Computed properties of Cu4NH (P-43m)

This crystal was modelled from Cu4NF (P-43m; itself made from Ag2O by substitution) by replacing F by H.

We optimised the atoms and lattice with plane-wave PBEsol in VASP, keeping the symmetry. For comparison we relaxed it with the machine-learned potential SevenNet-l3i5.

Computing times, on virtual CPUs of a shared server
Method | k-points | One run
PBEsol (VASP) | 6×6×6 | 57 s on 1 CPU
SevenNet-l3i5 | n/a | under 1 s on 1 CPU
One run is the wall time to compute the 6-atom cell from scratch, at fixed geometry with those k-points, plus any analysis of its bands, orbitals and charges, which differs between methods.

The crystal is cubic (P-43m). Its primitive cell in POSCAR format:
Cu4NH
1.0
3.9929 0 0
0 3.9929 0
0 0 3.9929
N H Cu
1 1 4
Direct
0 0 0
0.5 0.5 0.5
0.2657 0.2657 0.7343
0.7343 0.2657 0.2657
0.2657 0.7343 0.2657
0.7343 0.7343 0.7343

Property | PBEsol | SevenNet-l3i5
Formation energy (eV/atom) | 0.333 | 0.415
Volume per atom (Å³) | 10.61 | 10.83
Highest TO phonon at Γ (cm⁻¹) | 1378 | 1166

It has no band gap in PBEsol.

At 0 K, PBEsol in the program GPAW finds no imaginary vibration at the zone centre, though SevenNet-l3i5 finds it unstable against strain. In PBEsol it is unstable against its elements.